Crystal record: Y2FeSi3 (P63/mmc)

The starting structure is that of Er2RhSi3 (P63/mmc), with Rh replaced by Fe, and Er replaced by Y.

VASP relaxed the atoms and the lattice in PBE, with PBE PAW potentials (Si, Fe_pv, Y_sv), a 520 eV cutoff, Gaussian smearing of 0.1 eV and 4×4×4 k-points along the computed cell's own vectors. The spins are collinear and spin–orbit coupling is left out, so no moment has an orbital part. An atom's moment is the part within a sphere round it, so the atoms' moments needn't add up to the cell's. In a test, such moments on V to Ni lay typically 0.2 to 0.4 μB from measured ordered moments. In a test, a search of spin orders like the one below ended with antiparallel spins for three in four known antiferromagnets, and with parallel ones for seven in eight ferromagnets.

Computing times, on virtual CPUs of a shared Intel Xeon server
Method | k-points | Work | Runs | Total CPU time
PBE (VASP) | 4×4×4 | 1 cell of 24 atoms, relaxed | 8 | 5.2 h
A total includes any relaxation, mostly from another method's geometry, and further runs for band edges, spin states, other properties or references, whose cells and meshes can differ.

The PBE formation energy is against the pure elements, each relaxed by the same method, and has no fitted corrections. In a test on known compounds, such values lay typically 0.05 eV per atom from measured enthalpies, and over 0.18 in one case of ten. It doesn't show whether the crystal is stable against other compounds.

The crystal is hexagonal (P63/mmc). Its 24-atom cell in JSON:
{"lattice_angstrom": [[8.0569, 0.0, 0.0], [-4.0284, 6.9774, 0.0], [0.0, 0.0, 7.918]], "species": ["Si", "Si", "Si", "Si", "Si", "Si", "Si", "Si", "Si", "Si", "Si", "Si", "Fe", "Fe", "Fe", "Fe", "Y", "Y", "Y", "Y", "Y", "Y", "Y", "Y"], "fractional": [[0.8288, 0.6576, 0.9979], [0.3424, 0.1712, 0.9979], [0.8288, 0.1712, 0.9979], [0.1712, 0.8288, 0.4979], [0.6576, 0.8288, 0.0021], [0.1712, 0.3424, 0.4979], [0.6576, 0.8288, 0.4979], [0.3424, 0.1712, 0.5021], [0.8288, 0.1712, 0.5021], [0.1712, 0.8288, 0.0021], [0.1712, 0.3424, 0.0021], [0.8288, 0.6576, 0.5021], [0.6667, 0.3333, 0.5307], [0.3333, 0.6667, 0.4693], [0.3333, 0.6667, 0.0307], [0.6667, 0.3333, 0.9693], [0.4935, 0.5065, 0.75], [0.4935, 0.987, 0.75], [0.987, 0.4935, 0.25], [0.5065, 0.4935, 0.25], [0.5065, 0.013, 0.25], [0.013, 0.5065, 0.75], [0.0, 0.0, 0.25], [0.0, 0.0, 0.75]]}

Spin moments in μB, in the same order of atoms:
PBE: 0.00 0.00 0.00 0.00 0.00 0.00 0.00 0.00 0.00 0.00 0.00 0.00 1.54 −1.54 1.54 −1.54 0.00 0.00 0.00 0.00 0.00 0.00 0.00 0.00

Property | Method and value
Net spin moment of the 24-atom cell | PBE gives 0.00 μB
Formation energy | PBE gives −0.689 eV/atom
Volume | PBE gives 18.55 Å³ per atom

In PBE the state given has antiparallel spins that cancel, and no gap or one of under 0.1 eV. Its spins started with sizes of 3 μB on Fe. The crystal was first relaxed from a start with parallel spins, and two other patterns of signs were then tried at that geometry. The lower lay 42 meV per atom of Fe below the first state, so it was relaxed in its turn and is the one given. The first had parallel spins, with a net moment of 4.83 μB for this cell. An order that wasn't tried may lie lower. The relaxation kept the symmetry of the atoms and their starting spins. Any distortions of under 0.02 Å were then averaged out.